Relaxed structures: Cr2P

Superlattices of Cr2P and Cr2As were built with (001) interfaces. Each has n planes of P and then n of As, and n was varied. Each stands free: its atoms and lattice relaxed, so the two kinds of layer share one in-plane lattice. The two pure crystals are given unstrained, in the same structure.

Cr2P (Fm-3m), spin-polarized, relaxed in LDA (doubtful):
{"group": "Fm-3m", "cell": {"a": 5.31}, "sites": [["Cr", "8c", 0.25, 0.25, 0.25], ["P", "4a", 0, 0, 0]]}

Cr4AsP (P4/mmm), 1 + 1 superlattice, spin-polarized, not the ground state, relaxed in LDA:
{"group": "P4/mmm", "cell": {"a": 3.816, "c": 5.469}, "sites": [["As", "1a", 0, 0, 0], ["Cr", "4i", 0, 0.5, 0.2681], ["P", "1d", 0.5, 0.5, 0.5]]}

Cr4AsP (P4/mmm), 1 + 1 superlattice, spin-polarized, not the ground state, relaxed in r2SCAN (doubtful):
{"group": "P4/mmm", "cell": {"a": 4.043, "c": 5.752}, "sites": [["As", "1a", 0, 0, 0], ["Cr", "4i", 0, 0.5, 0.2599], ["P", "1d", 0.5, 0.5, 0.5]]}

Cr4AsP (P4/nmm), 2 + 2 superlattice, spin-polarized, not the ground state, relaxed in LDA:
{"group": "P4/nmm", "origin": 2, "cell": {"a": 3.828, "c": 10.908}, "sites": [["As", "2c", 0.25, 0.25, 0.8686], ["Cr", "2a", 0.25, 0.75, 0], ["Cr", "2b", 0.25, 0.75, 0.5], ["Cr", "4f", 0.25, 0.75, 0.2638], ["P", "2c", 0.25, 0.25, 0.3814]]}

Cr4AsP (P4/nmm), 2 + 2 superlattice, spin-polarized, not the ground state, relaxed in r2SCAN (doubtful):
{"group": "P4/nmm", "origin": 2, "cell": {"a": 4.045, "c": 11.491}, "sites": [["As", "2c", 0.25, 0.25, 0.8671], ["Cr", "2a", 0.25, 0.75, 0], ["Cr", "2b", 0.25, 0.75, 0.5], ["Cr", "4f", 0.25, 0.75, 0.265], ["P", "2c", 0.25, 0.25, 0.3931]]}

Cr2As (Fm-3m), spin-polarized, not the ground state, relaxed in LDA:
{"group": "Fm-3m", "cell": {"a": 5.54}, "sites": [["As", "4a", 0, 0, 0], ["Cr", "8c", 0.25, 0.25, 0.25]]}
